LaPt3B (P6/mmm)

LaPt3B was derived from NaPt3B (P6/mmm) by replacing Na by La.

How was it computed?
We optimised the atoms and lattice with plane-wave PBEsol in GPAW, keeping the symmetry. For comparison we relaxed it with the machine-learned potential PET-OMat-S, r2SCAN (VASP) and PW91 (VASP).

Computing times, on virtual CPUs of a shared server
Method | k-points | One run
PBEsol (GPAW) | 7×7×6 | 4.6 min on 2 CPUs
PW91 (VASP) | 7×7×6 | not given
r2SCAN (VASP) | 7×7×6 | not given
PET-OMat-S | n/a | under 1 s on 1 CPU
One run is the wall time to compute the 10-atom cell from scratch, at fixed geometry with those k-points, plus any analysis of its bands, orbitals and charges, which differs between methods.

The density of states is a broadened average over interpolated bands, and can be 20% or more from the value at the Fermi level itself.

Where are the atoms?
{"space_group": "P6/mmm (No. 191)", "abc_angstrom": [5.465, 5.465, 6.353], "angles": [90, 90, 120], "sites": [["B", "2d", 0.3333, 0.6667, 0.5], ["La", "1b", 0, 0, 0.5], ["La", "1a", 0, 0, 0], ["Pt", "6i", 0, 0.5, 0.2527]]}

What does the calculation predict?
Method | Formation energy (eV/atom) | Volume per atom (Å³) | Bulk modulus (GPa) | Density of states at E_F (states/eV per atom)
PBEsol | −0.698 | 16.43 | n/a | 0.49
PET-OMat-S | −0.750 | 17.65 | 79 | n/a
r2SCAN | n/a | 17.59 | n/a | 0.40
PW91 | −0.727 | 17.85 | n/a | 0.44

It has no band gap in PBEsol.

What is known of its stability?
At 0 K, PET-OMat-S finds no imaginary vibration in a supercell of 80 atoms.